Relaxed structures: CaPb3

Biaxial strain was applied to CaPb3 in the (001) plane. Positive strain is tensile. The atoms and the rest of the lattice relaxed, so that the only stress is the imposed one.

CaPb3 (Pm-3m), -1% biaxial strain in the (001) plane, relaxed in PBEsol (VASP):
{"group": "P4/mmm", "cell": {"a": 4.818, "c": 4.926}, "sites": [["Ca", "1a", 0, 0, 0], ["Pb", "1c", 0.5, 0.5, 0], ["Pb", "2e", 0, 0.5, 0.5]]}

CaPb3 (Pm-3m), -1% biaxial strain in the (001) plane, relaxed in LDA (GPAW):
{"group": "P4/mmm", "cell": {"a": 4.744, "c": 4.855}, "sites": [["Ca", "1a", 0, 0, 0], ["Pb", "1c", 0.5, 0.5, 0], ["Pb", "2e", 0, 0.5, 0.5]]}

CaPb3 (Pm-3m), -2% biaxial strain in the (001) plane, relaxed in PBEsol (VASP):
{"group": "P4/mmm", "cell": {"a": 4.769, "c": 4.982}, "sites": [["Ca", "1a", 0, 0, 0], ["Pb", "1c", 0.5, 0.5, 0], ["Pb", "2e", 0, 0.5, 0.5]]}

CaPb3 (Pm-3m), -2% biaxial strain in the (001) plane, relaxed in LDA (GPAW):
{"group": "P4/mmm", "cell": {"a": 4.697, "c": 4.918}, "sites": [["Ca", "1a", 0, 0, 0], ["Pb", "1c", 0.5, 0.5, 0], ["Pb", "2e", 0, 0.5, 0.5]]}

CaPb3 (Pm-3m), -3% biaxial strain in the (001) plane, relaxed in PBEsol (VASP):
{"group": "P4/mmm", "cell": {"a": 4.72, "c": 5.046}, "sites": [["Ca", "1a", 0, 0, 0], ["Pb", "1c", 0.5, 0.5, 0], ["Pb", "2e", 0, 0.5, 0.5]]}

CaPb3 (Pm-3m), -3% biaxial strain in the (001) plane, relaxed in LDA (GPAW):
{"group": "P4/mmm", "cell": {"a": 4.649, "c": 4.985}, "sites": [["Ca", "1a", 0, 0, 0], ["Pb", "1c", 0.5, 0.5, 0], ["Pb", "2e", 0, 0.5, 0.5]]}

CaPb3 (Pm-3m), -3% biaxial strain in the (001) plane, relaxed in r2SCAN (VASP):
{"group": "P4/mmm", "cell": {"a": 4.775, "c": 5.116}, "sites": [["Ca", "1a", 0, 0, 0], ["Pb", "1c", 0.5, 0.5, 0], ["Pb", "2e", 0, 0.5, 0.5]]}

CaPb3 (Pm-3m), -3% biaxial strain in the (001) plane, other dimensions held, relaxed in PBEsol (VASP):
{"group": "P4/mmm", "cell": {"a": 4.72, "c": 4.866}, "sites": [["Ca", "1a", 0, 0, 0], ["Pb", "1c", 0.5, 0.5, 0], ["Pb", "2e", 0, 0.5, 0.5]]}

CaPb3 (Pm-3m), -3% biaxial strain in the (001) plane, other dimensions held, relaxed in LDA (GPAW):
{"group": "P4/mmm", "cell": {"a": 4.649, "c": 4.792}, "sites": [["Ca", "1a", 0, 0, 0], ["Pb", "1c", 0.5, 0.5, 0], ["Pb", "2e", 0, 0.5, 0.5]]}
